Relaxed structures: NbRu3Al2

One point defect at a time was put into NbRu3Al2: Al vacancy; Nb vacancy. The perfect cell has 24 atoms. Its lattice was held, and the atoms relaxed.

NbRu3Al2 (P4/mmm), relaxed in r2SCAN+SOC:
{"group": "P4/mmm", "cell": {"a": 3.072, "c": 9.025}, "sites": [["Al", "2g", 0, 0, 0.3437], ["Nb", "1a", 0, 0, 0], ["Ru", "1d", 0.5, 0.5, 0.5], ["Ru", "2h", 0.5, 0.5, 0.1709]]}

A neutral Al vacancy in NbRu3Al2 (P4/mmm), 24-atom cell, relaxed in r2SCAN:
{"group": "I4mm", "cell": {"a": 6.143, "c": 18.047}, "sites": [["Al", "2a", 0, 0, 0.329], ["Al", "2a", 0, 0, 0.6733], ["Al", "2a", 0, 0, 0.8252], ["Al", "4b", 0, 0.5, 0.171], ["Al", "4b", 0, 0.5, 0.3283], ["Nb", "2a", 0, 0, 0.0024], ["Nb", "2a", 0, 0, 0.5027], ["Nb", "4b", 0, 0.5, 0.001], ["Ru", "8c", 0.2443, 0.2443, 0.2478], ["Ru", "8c", 0.2489, 0.2489, 0.9145], ["Ru", "8c", 0.25, 0.25, 0.0864]]}

A neutral Al vacancy in NbRu3Al2 (P4/mmm), 24-atom cell, relaxed in PBEsol:
{"group": "I4mm", "cell": {"a": 6.121, "c": 17.972}, "sites": [["Al", "2a", 0, 0, 0.3292], ["Al", "2a", 0, 0, 0.6727], ["Al", "2a", 0, 0, 0.8256], ["Al", "4b", 0, 0.5, 0.1705], ["Al", "4b", 0, 0.5, 0.3286], ["Nb", "2a", 0, 0, 0.0022], ["Nb", "2a", 0, 0, 0.5029], ["Nb", "4b", 0, 0.5, 0.0011], ["Ru", "8c", 0.2441, 0.2441, 0.2477], ["Ru", "8c", 0.249, 0.249, 0.9146], ["Ru", "8c", 0.2491, 0.2491, 0.0866]]}

A neutral Al vacancy in NbRu3Al2 (P4/mmm), 24-atom cell, relaxed in r2SCAN+SOC:
{"group": "I4mm", "cell": {"a": 6.145, "c": 18.05}, "sites": [["Al", "2a", 0, 0, 0.3291], ["Al", "2a", 0, 0, 0.6733], ["Al", "2a", 0, 0, 0.8252], ["Al", "4b", 0, 0.5, 0.1709], ["Al", "4b", 0, 0.5, 0.3284], ["Nb", "2a", 0, 0, 0.0023], ["Nb", "2a", 0, 0, 0.5027], ["Nb", "4b", 0, 0.5, 0.001], ["Ru", "8c", 0.2442, 0.2442, 0.2478], ["Ru", "8c", 0.2489, 0.2489, 0.9146], ["Ru", "8c", 0.25, 0.25, 0.5864]]}

A neutral Nb vacancy in NbRu3Al2 (P4/mmm), 24-atom cell, relaxed in r2SCAN:
{"group": "I4/mmm", "cell": {"a": 6.143, "c": 18.047}, "sites": [["Al", "4e", 0, 0, 0.1701], ["Al", "4e", 0, 0, 0.3322], ["Al", "8g", 0, 0.5, 0.1702], ["Nb", "2b", 0, 0, 0.5], ["Nb", "4c", 0, 0.5, 0], ["Ru", "8f", 0.25, 0.25, 0.25], ["Ru", "16m", 0.2475, 0.2475, 0.0851]]}

A neutral Nb vacancy in NbRu3Al2 (P4/mmm), 24-atom cell, relaxed in PBEsol:
{"group": "I4/mmm", "cell": {"a": 6.121, "c": 17.972}, "sites": [["Al", "4e", 0, 0, 0.1696], ["Al", "4e", 0, 0, 0.3327], ["Al", "8g", 0, 0.5, 0.1697], ["Nb", "2b", 0, 0, 0.5], ["Nb", "4c", 0, 0.5, 0], ["Ru", "8f", 0.25, 0.25, 0.25], ["Ru", "16m", 0.247, 0.247, 0.0847]]}

A neutral Nb vacancy in NbRu3Al2 (P4/mmm), 24-atom cell, relaxed in r2SCAN+SOC:
{"group": "I4/mmm", "cell": {"a": 6.145, "c": 18.05}, "sites": [["Al", "4e", 0, 0, 0.1701], ["Al", "4e", 0, 0, 0.3323], ["Al", "8g", 0, 0.5, 0.1701], ["Nb", "2b", 0, 0, 0.5], ["Nb", "4c", 0, 0.5, 0], ["Ru", "8f", 0.25, 0.25, 0.25], ["Ru", "16m", 0.2474, 0.2474, 0.0852]]}
